Relaxed structures: SiC

Biaxial strain was applied to SiC in the (0001) plane. Positive strain is tensile. The atoms and the rest of the lattice relaxed, so that the only stress is the imposed one.

SiC (R3m), -0.5% biaxial strain in the (0001) plane, relaxed in PBEsol (VASP):
{"group": "R3m", "cell": {"a": 3.066, "c": 60.509}, "sites": [["C", "3a", 0, 0, 0.0938], ["C", "3a", 0, 0, 0.2605], ["C", "3a", 0, 0, 0.3439], ["C", "3a", 0, 0, 0.4688], ["C", "3a", 0, 0, 0.5522], ["C", "3a", 0, 0, 0.7189], ["C", "3a", 0, 0, 0.8437], ["C", "3a", 0, 0, 0.9688], ["Si", "3a", 0, 0, 0.0001], ["Si", "3a", 0, 0, 0.125], ["Si", "3a", 0, 0, 0.2917], ["Si", "3a", 0, 0, 0.3751], ["Si", "3a", 0, 0, 0.5], ["Si", "3a", 0, 0, 0.5834], ["Si", "3a", 0, 0, 0.7501], ["Si", "3a", 0, 0, 0.875]]}

SiC (R3m), -1% biaxial strain in the (0001) plane, relaxed in PBEsol (VASP):
{"group": "R3m", "cell": {"a": 3.05, "c": 60.575}, "sites": [["C", "3a", 0, 0, 0.0312], ["C", "3a", 0, 0, 0.1562], ["C", "3a", 0, 0, 0.2811], ["C", "3a", 0, 0, 0.4478], ["C", "3a", 0, 0, 0.5312], ["C", "3a", 0, 0, 0.6561], ["C", "3a", 0, 0, 0.7395], ["C", "3a", 0, 0, 0.9061], ["Si", "3a", 0, 0, 0.125], ["Si", "3a", 0, 0, 0.25], ["Si", "3a", 0, 0, 0.4166], ["Si", "3a", 0, 0, 0.5], ["Si", "3a", 0, 0, 0.6249], ["Si", "3a", 0, 0, 0.7083], ["Si", "3a", 0, 0, 0.875], ["Si", "3a", 0, 0, 0]]}

SiC (R3m), -1.5% biaxial strain in the (0001) plane, other dimensions held, relaxed in PBEsol (VASP):
{"group": "R3m", "cell": {"a": 3.035, "c": 60.444}, "sites": [["C", "3a", 0, 0, 0.0312], ["C", "3a", 0, 0, 0.1562], ["C", "3a", 0, 0, 0.2811], ["C", "3a", 0, 0, 0.4478], ["C", "3a", 0, 0, 0.5311], ["C", "3a", 0, 0, 0.6561], ["C", "3a", 0, 0, 0.7395], ["C", "3a", 0, 0, 0.9061], ["Si", "3a", 0, 0, 0.125], ["Si", "3a", 0, 0, 0.25], ["Si", "3a", 0, 0, 0.4166], ["Si", "3a", 0, 0, 0.5], ["Si", "3a", 0, 0, 0.625], ["Si", "3a", 0, 0, 0.7083], ["Si", "3a", 0, 0, 0.875], ["Si", "3a", 0, 0, 0]]}
